Relaxed structures: Cd3ZnSeTe3

In Cd3ZnSeTe3, every Zn atom was replaced by Be, Sn or Hg. Each began in the structure of Cd3ZnSeTe3, and the atoms and the lattice relaxed within its symmetry.

Cd3ZnSeTe3 (R3m), relaxed in r2SCAN+D3(BJ):
{"group": "R3m", "cell": {"a": 4.45, "c": 43.805}, "sites": [["Cd", "3a", 0, 0, 0.2562], ["Cd", "3a", 0, 0, 0.5007], ["Cd", "3a", 0, 0, 0.7456], ["Se", "3a", 0, 0, 0.9408], ["Te", "3a", 0, 0, 0.1919], ["Te", "3a", 0, 0, 0.4368], ["Te", "3a", 0, 0, 0.6815], ["Zn", "3a", 0, 0, 0.9966]]}

Cd3ZnSeTe3 (R3m), relaxed in HISS:
{"group": "R3m", "cell": {"a": 4.463, "c": 43.869}, "sites": [["Cd", "3a", 0, 0, 0.2559], ["Cd", "3a", 0, 0, 0.5008], ["Cd", "3a", 0, 0, 0.7459], ["Se", "3a", 0, 0, 0.9406], ["Te", "3a", 0, 0, 0.1916], ["Te", "3a", 0, 0, 0.4368], ["Te", "3a", 0, 0, 0.6818], ["Zn", "3a", 0, 0, 0.9966]]}

Cd3BeSeTe3 (R3m), relaxed in HSE06:
{"group": "R3m", "cell": {"a": 4.395, "c": 43.545}, "sites": [["Be", "3a", 0, 0, 0.0047], ["Cd", "3a", 0, 0, 0.257], ["Cd", "3a", 0, 0, 0.4995], ["Cd", "3a", 0, 0, 0.7418], ["Se", "3a", 0, 0, 0.0551], ["Te", "3a", 0, 0, 0.3216], ["Te", "3a", 0, 0, 0.5638], ["Te", "3a", 0, 0, 0.8065]]}

Cd3BeSeTe3 (R3m), relaxed in PBEsol:
{"group": "R3m", "cell": {"a": 4.353, "c": 43.117}, "sites": [["Be", "3a", 0, 0, 0.9957], ["Cd", "3a", 0, 0, 0.2582], ["Cd", "3a", 0, 0, 0.5004], ["Cd", "3a", 0, 0, 0.7429], ["Se", "3a", 0, 0, 0.9448], ["Te", "3a", 0, 0, 0.1935], ["Te", "3a", 0, 0, 0.4362], ["Te", "3a", 0, 0, 0.6783]]}

Cd3BeSeTe3 (R3m), relaxed in r2SCAN:
{"group": "R3m", "cell": {"a": 4.396, "c": 43.55}, "sites": [["Be", "3a", 0, 0, 0.0047], ["Cd", "3a", 0, 0, 0.257], ["Cd", "3a", 0, 0, 0.4995], ["Cd", "3a", 0, 0, 0.7418], ["Se", "3a", 0, 0, 0.0553], ["Te", "3a", 0, 0, 0.3215], ["Te", "3a", 0, 0, 0.5638], ["Te", "3a", 0, 0, 0.8064]]}

Cd3BeSeTe3 (R3m), relaxed in r2SCAN+D3(BJ):
{"group": "R3m", "cell": {"a": 4.365, "c": 43.362}, "sites": [["Be", "3a", 0, 0, 0.0046], ["Cd", "3a", 0, 0, 0.2572], ["Cd", "3a", 0, 0, 0.4996], ["Cd", "3a", 0, 0, 0.7418], ["Se", "3a", 0, 0, 0.0552], ["Te", "3a", 0, 0, 0.3216], ["Te", "3a", 0, 0, 0.5637], ["Te", "3a", 0, 0, 0.8063]]}

Cd3SnSeTe3 (R3m), unstable to distortion according to a learned potential, relaxed in HSE06:
{"group": "R3m", "cell": {"a": 4.546, "c": 48.067}, "sites": [["Cd", "3a", 0, 0, 0.2459], ["Cd", "3a", 0, 0, 0.4993], ["Cd", "3a", 0, 0, 0.7525], ["Se", "3a", 0, 0, 0.07], ["Sn", "3a", 0, 0, 0.0047], ["Te", "3a", 0, 0, 0.3061], ["Te", "3a", 0, 0, 0.5591], ["Te", "3a", 0, 0, 0.8124]]}

Cd3SnSeTe3 (R3m), unstable to distortion according to a learned potential, relaxed in PBEsol:
{"group": "R3m", "cell": {"a": 4.497, "c": 47.46}, "sites": [["Cd", "3a", 0, 0, 0.2461], ["Cd", "3a", 0, 0, 0.4994], ["Cd", "3a", 0, 0, 0.7524], ["Se", "3a", 0, 0, 0.0698], ["Sn", "3a", 0, 0, 0.0053], ["Te", "3a", 0, 0, 0.306], ["Te", "3a", 0, 0, 0.559], ["Te", "3a", 0, 0, 0.8121]]}

Cd3SnSeTe3 (R3m), unstable to distortion according to a learned potential, relaxed in r2SCAN:
{"group": "R3m", "cell": {"a": 4.538, "c": 48.059}, "sites": [["Cd", "3a", 0, 0, 0.246], ["Cd", "3a", 0, 0, 0.4993], ["Cd", "3a", 0, 0, 0.7524], ["Se", "3a", 0, 0, 0.07], ["Sn", "3a", 0, 0, 0.005], ["Te", "3a", 0, 0, 0.306], ["Te", "3a", 0, 0, 0.559], ["Te", "3a", 0, 0, 0.8122]]}

Cd3SnSeTe3 (R3m), unstable to distortion according to a learned potential, relaxed in r2SCAN+D3(BJ):
{"group": "R3m", "cell": {"a": 4.508, "c": 47.869}, "sites": [["Cd", "3a", 0, 0, 0.2475], ["Cd", "3a", 0, 0, 0.5006], ["Cd", "3a", 0, 0, 0.754], ["Se", "3a", 0, 0, 0.9298], ["Sn", "3a", 0, 0, 0.9949], ["Te", "3a", 0, 0, 0.1878], ["Te", "3a", 0, 0, 0.4411], ["Te", "3a", 0, 0, 0.6942]]}

Cd3HgSeTe3 (R3m), relaxed in HSE06:
{"group": "R3m", "cell": {"a": 4.57, "c": 44.756}, "sites": [["Cd", "3a", 0, 0, 0.2512], ["Cd", "3a", 0, 0, 0.4989], ["Cd", "3a", 0, 0, 0.7463], ["Hg", "3a", 0, 0, 0.0033], ["Se", "3a", 0, 0, 0.0633], ["Te", "3a", 0, 0, 0.3146], ["Te", "3a", 0, 0, 0.5623], ["Te", "3a", 0, 0, 0.81]]}

Cd3HgSeTe3 (R3m), relaxed in r2SCAN+D3(BJ):
{"group": "R3m", "cell": {"a": 4.542, "c": 44.437}, "sites": [["Cd", "3a", 0, 0, 0.2512], ["Cd", "3a", 0, 0, 0.4988], ["Cd", "3a", 0, 0, 0.7461], ["Hg", "3a", 0, 0, 0.0035], ["Se", "3a", 0, 0, 0.0637], ["Te", "3a", 0, 0, 0.3145], ["Te", "3a", 0, 0, 0.5622], ["Te", "3a", 0, 0, 0.8099]]}

Cd3HgSeTe3 (R3m), relaxed in HISS:
{"group": "R3m", "cell": {"a": 4.543, "c": 44.488}, "sites": [["Cd", "3a", 0, 0, 0.2537], ["Cd", "3a", 0, 0, 0.5011], ["Cd", "3a", 0, 0, 0.7487], ["Hg", "3a", 0, 0, 0.9967], ["Se", "3a", 0, 0, 0.9368], ["Te", "3a", 0, 0, 0.19], ["Te", "3a", 0, 0, 0.4377], ["Te", "3a", 0, 0, 0.6853]]}

Cd3SnSeTe3 (R3m), held on the lattice of Cd3ZnSeTe3, relaxed in HSE06:
{"group": "R3m", "cell": {"a": 4.489, "c": 44.109}, "sites": [["Cd", "3a", 0, 0, 0.2448], ["Cd", "3a", 0, 0, 0.4977], ["Cd", "3a", 0, 0, 0.7502], ["Se", "3a", 0, 0, 0.0719], ["Sn", "3a", 0, 0, 0.0059], ["Te", "3a", 0, 0, 0.3071], ["Te", "3a", 0, 0, 0.5599], ["Te", "3a", 0, 0, 0.8125]]}

Cd3SnSeTe3 (R3m), held on the lattice of Cd3ZnSeTe3, relaxed in PBEsol:
{"group": "R3m", "cell": {"a": 4.437, "c": 43.617}, "sites": [["Cd", "3a", 0, 0, 0.2505], ["Cd", "3a", 0, 0, 0.5025], ["Cd", "3a", 0, 0, 0.755], ["Se", "3a", 0, 0, 0.9276], ["Sn", "3a", 0, 0, 0.9933], ["Te", "3a", 0, 0, 0.188], ["Te", "3a", 0, 0, 0.4403], ["Te", "3a", 0, 0, 0.6928]]}

Cd3SnSeTe3 (R3m), held on the lattice of Cd3ZnSeTe3, relaxed in r2SCAN:
{"group": "R3m", "cell": {"a": 4.479, "c": 44.045}, "sites": [["Cd", "3a", 0, 0, 0.2501], ["Cd", "3a", 0, 0, 0.5024], ["Cd", "3a", 0, 0, 0.7552], ["Se", "3a", 0, 0, 0.9278], ["Sn", "3a", 0, 0, 0.9937], ["Te", "3a", 0, 0, 0.1877], ["Te", "3a", 0, 0, 0.4402], ["Te", "3a", 0, 0, 0.6929]]}

Cd3SnSeTe3 (R3m), held on the lattice of Cd3ZnSeTe3, relaxed in r2SCAN+D3(BJ):
{"group": "R3m", "cell": {"a": 4.45, "c": 43.804}, "sites": [["Cd", "3a", 0, 0, 0.2503], ["Cd", "3a", 0, 0, 0.5025], ["Cd", "3a", 0, 0, 0.7552], ["Se", "3a", 0, 0, 0.9274], ["Sn", "3a", 0, 0, 0.9934], ["Te", "3a", 0, 0, 0.1878], ["Te", "3a", 0, 0, 0.4403], ["Te", "3a", 0, 0, 0.693]]}
